Relaxed structures: BN

A uniaxial stress strained BN along [110]. Positive strain is tensile. The atoms and the rest of the lattice relaxed, so that the only stress is the imposed one.

BN (F-43m), -1% uniaxial strain along [110], relaxed in PBEsol (Quantum ESPRESSO):
{"group": "Imm2", "cell": {"a": 2.525, "b": 2.55, "c": 3.616}, "sites": [["B", "2a", 0, 0, 0.0002], ["N", "2b", 0, 0.5, 0.2498]]}

BN (F-43m), -1% uniaxial strain along [110], relaxed in PBE+D3(BJ) (VASP):
{"group": "Imm2", "cell": {"a": 2.525, "b": 2.551, "c": 3.616}, "sites": [["B", "2a", 0, 0, 0.0001], ["N", "2b", 0, 0.5, 0.2499]]}

BN (F-43m), -1% uniaxial strain along [110], relaxed in r2SCAN (VASP):
{"group": "Imm2", "cell": {"a": 2.529, "b": 2.555, "c": 3.621}, "sites": [["B", "2a", 0, 0, 0.0001], ["N", "2b", 0, 0.5, 0.2499]]}

BN (F-43m), -2% uniaxial strain along [110], relaxed in PBEsol (Quantum ESPRESSO):
{"group": "Imm2", "cell": {"a": 2.5, "b": 2.55, "c": 3.624}, "sites": [["B", "2a", 0, 0, 0.0003], ["N", "2b", 0, 0.5, 0.2497]]}

BN (F-43m), -2% uniaxial strain along [110], relaxed in PBE+D3(BJ) (VASP):
{"group": "Imm2", "cell": {"a": 2.5, "b": 2.55, "c": 3.624}, "sites": [["B", "2a", 0, 0, 0.9997], ["N", "2b", 0, 0.5, 0.7503]]}

BN (F-43m), -2% uniaxial strain along [110], relaxed in r2SCAN (VASP):
{"group": "Imm2", "cell": {"a": 2.504, "b": 2.555, "c": 3.629}, "sites": [["B", "2a", 0, 0, 0.9998], ["N", "2b", 0, 0.5, 0.7502]]}

BN (F-43m), -3% uniaxial strain along [110], relaxed in PBE+D3(BJ) (VASP):
{"group": "Imm2", "cell": {"a": 2.474, "b": 2.55, "c": 3.632}, "sites": [["B", "2a", 0, 0, 0.0005], ["N", "2b", 0, 0.5, 0.2495]]}

BN (F-43m), -3% uniaxial strain along [110], relaxed in r2SCAN (VASP):
{"group": "Imm2", "cell": {"a": 2.478, "b": 2.554, "c": 3.637}, "sites": [["B", "2a", 0, 0, 0.9997], ["N", "2b", 0, 0.5, 0.7503]]}

BN (F-43m), -3% uniaxial strain along [110], other dimensions held, relaxed in PBEsol (Quantum ESPRESSO):
{"group": "Imm2", "cell": {"a": 2.474, "b": 2.551, "c": 3.607}, "sites": [["B", "2a", 0, 0, 0.0006], ["N", "2b", 0, 0.5, 0.2494]]}

BN (F-43m), -3% uniaxial strain along [110], other dimensions held, relaxed in PBE+D3(BJ) (VASP):
{"group": "Imm2", "cell": {"a": 2.474, "b": 2.551, "c": 3.608}, "sites": [["B", "2a", 0, 0, 0.0006], ["N", "2b", 0, 0.5, 0.2494]]}

BN (F-43m), -3% uniaxial strain along [110], other dimensions held, relaxed in r2SCAN (VASP):
{"group": "Imm2", "cell": {"a": 2.478, "b": 2.555, "c": 3.613}, "sites": [["B", "2a", 0, 0, 0.0004], ["N", "2b", 0, 0.5, 0.2496]]}
